Relaxed structures: Ba3Cu6SiGe2

The Ge and Si atoms of Ba3Cu6SiGe2 were arranged in different patterns on the sites that they share. All patterns used one cell of 24 atoms with 6 of these sites, and the atoms and the lattice relaxed.

Ba3Cu6SiGe2 (C2/m), C2/m order with 67% unlike pairs, relaxed in r2SCAN:
{"group": "C2/m", "cell": {"a": 7.285, "b": 12.713, "c": 6.143, "beta": 113.29}, "sites": [["Ba", "2a", 0, 0, 0], ["Ba", "4g", 0, 0.333, 0], ["Cu", "4i", 0.1912, 0, 0.5607], ["Cu", "8j", 0.1844, 0.3358, 0.5609], ["Ge", "4h", 0, 0.1668, 0.5], ["Si", "2d", 0, 0.5, 0.5]]}

Ba3Cu6SiGe2 (C2/m), C2/m order with 67% unlike pairs, relaxed in PBEsol:
{"group": "C2/m", "cell": {"a": 7.223, "b": 12.594, "c": 6.07, "beta": 113.37}, "sites": [["Ba", "2a", 0, 0, 0], ["Ba", "4g", 0, 0.3333, 0], ["Cu", "4i", 0.1921, 0, 0.5645], ["Cu", "8j", 0.1858, 0.3356, 0.5647], ["Ge", "4h", 0, 0.1668, 0.5], ["Si", "2d", 0, 0.5, 0.5]]}

Ba3Cu6SiGe2 (C2/m), C2/m order with 56% unlike pairs, relaxed in r2SCAN:
{"group": "C2/m", "cell": {"a": 11.543, "b": 12.712, "c": 7.288, "beta": 102.18}, "sites": [["Ba", "4i", 0.2497, 0.5, 0.2508], ["Ba", "8j", 0.25, 0.3335, 0.7504], ["Cu", "4i", 0.0303, 0, 0.3482], ["Cu", "4i", 0.0306, 0.5, 0.8433], ["Cu", "8j", 0.0302, 0.1655, 0.8386], ["Cu", "8j", 0.0305, 0.3298, 0.3464], ["Ge", "2a", 0, 0, 0], ["Ge", "2d", 0, 0.5, 0.5], ["Ge", "4g", 0, 0.3324, 0], ["Si", "4h", 0, 0.1656, 0.5]]}

Ba3Cu6SiGe2 (C2/m), C2/m order with 56% unlike pairs, relaxed in PBEsol:
{"group": "C2/m", "cell": {"a": 11.403, "b": 12.593, "c": 7.224, "beta": 102.21}, "sites": [["Ba", "4i", 0.2499, 0.5, 0.251], ["Ba", "8j", 0.25, 0.3333, 0.7499], ["Cu", "4i", 0.0322, 0, 0.3487], ["Cu", "4i", 0.0324, 0.5, 0.8439], ["Cu", "8j", 0.0321, 0.1656, 0.8396], ["Cu", "8j", 0.0324, 0.3301, 0.3469], ["Ge", "2a", 0, 0, 0], ["Ge", "2d", 0, 0.5, 0.5], ["Ge", "4g", 0, 0.3324, 0], ["Si", "4h", 0, 0.1657, 0.5]]}

Ba3Cu6SiGe2 (C2/c), relaxed in PBEsol:
{"group": "C2/c", "cell": {"a": 11.402, "b": 12.6, "c": 7.221, "beta": 102.19}, "sites": [["Ba", "4d", 0.25, 0.25, 0.5], ["Ba", "8f", 0.2499, 0.4167, 0.0006], ["Cu", "8f", 0.032, 0.0805, 0.5929], ["Cu", "8f", 0.0322, 0.2457, 0.0964], ["Cu", "8f", 0.0325, 0.4158, 0.5943], ["Ge", "4e", 0, 0.2485, 0.75], ["Ge", "4e", 0, 0.4156, 0.25], ["Si", "4e", 0, 0.0823, 0.25]]}
